Relaxed structures: InGaAsSb

Films of InGaAsSb with (11-20) faces were cut to different thicknesses. Each has the bulk's composition, and bare surfaces. Indices refer to the conventional cell of the ordered crystal (P3m1). The in-plane lattice was held at the bulk's, and all atoms relaxed.

The (11-20) surface of InGaAsSb (P3m1), 6.4 Å film, relaxed in PBEsol:
12
Lattice="7.0872 0 0 0 7.4449 0 0 0 17.2983" pbc="T T F"
Sb 4.334 1.428 6.235
As 1.046 6.057 6.294
In 6.995 0.872 6.904
Ga 3.301 6.583 6.959
Ga 3.59 2.322 8.649
As 1.092 2.493 8.649
Sb 4.479 4.903 8.649
In 0.282 5.07 8.649
Ga 3.301 6.583 10.34
In 6.995 0.872 10.394
As 1.046 6.057 11.004
Sb 4.334 1.428 11.063

The (11-20) surface of InGaAsSb (P3m1), 10.7 Å film, relaxed in PBEsol:
20
Lattice="7.0872 0 0 0 7.4449 0 0 0 21.5966" pbc="T T F"
Sb 4.309 1.394 6.242
As 1.002 6.092 6.318
In 6.927 0.853 7.025
Ga 3.238 6.602 7.028
Ga 3.534 2.395 8.576
As 1.06 2.514 8.64
Sb 4.427 4.912 8.644
In 0.185 5.022 8.589
Sb 4.421 1.236 10.798
In 0.179 1.262 10.798
As 1.052 6.202 10.798
Ga 3.526 6.181 10.798
Ga 3.534 2.395 13.02
As 1.06 2.514 12.956
Sb 4.427 4.912 12.953
In 0.185 5.022 13.007
In 6.927 0.853 14.572
Ga 3.238 6.602 14.569
As 1.002 6.092 15.278
Sb 4.309 1.394 15.355
